Relaxed structures: CsRbPdCl6

In CsRbPdCl6, a fraction x of the Cl atoms was replaced by Br. Every composition used one cell of 9 atoms with 6 of these sites, and the atoms and the lattice relaxed.

CsRbPdCl6 (F-43m), relaxed in PBEsol (GPAW):
{"group": "F-43m", "cell": {"a": 9.982}, "sites": [["Cl", "24f", 0, 0, 0.2325], ["Cs", "4c", 0.25, 0.25, 0.25], ["Pd", "4a", 0, 0, 0], ["Rb", "4d", 0.25, 0.25, 0.75]]}

CsRbPdBrCl5 (Imm2), relaxed in PBEsol (GPAW):
{"group": "Imm2", "cell": {"a": 7.148, "b": 7.217, "c": 9.891}, "sites": [["Br", "2a", 0, 0, 0.7529], ["Cl", "2a", 0, 0, 0.2377], ["Cl", "8e", 0.2296, 0.2276, 0.0012], ["Cs", "2b", 0, 0.5, 0.7524], ["Pd", "2a", 0, 0, 0.0015], ["Rb", "2b", 0, 0.5, 0.2508]]}

CsRbPdBr3Cl3 (C2), relaxed in PBEsol (GPAW):
{"group": "C2", "cell": {"a": 10.011, "b": 10.268, "c": 7.192, "beta": 133.61}, "sites": [["Br", "2a", 0, 0.7621, 0], ["Br", "4c", 0.2462, 0.0008, 0.9978], ["Cl", "2a", 0, 0.2296, 0], ["Cl", "4c", 0.2226, 0.0015, 0.4464], ["Cs", "2b", 0, 0.2518, 0.5], ["Pd", "2a", 0, 0.0018, 0], ["Rb", "2b", 0, 0.7502, 0.5]]}

CsRbPdBr5Cl (Imm2), relaxed in PBEsol (GPAW):
{"group": "Imm2", "cell": {"a": 7.279, "b": 7.332, "c": 10.48}, "sites": [["Br", "2a", 0, 0, 0.7666], ["Br", "8e", 0.2405, 0.2392, 0.0012], ["Cl", "2a", 0, 0, 0.225], ["Cs", "2b", 0, 0.5, 0.7515], ["Pd", "2a", 0, 0, 0.0017], ["Rb", "2b", 0, 0.5, 0.2504]]}

CsRbPdBr6 (F-43m), relaxed in PBEsol (GPAW):
{"group": "F-43m", "cell": {"a": 10.45}, "sites": [["Br", "24f", 0, 0, 0.2372], ["Cs", "4c", 0.25, 0.25, 0.25], ["Pd", "4a", 0, 0, 0], ["Rb", "4d", 0.25, 0.25, 0.75]]}
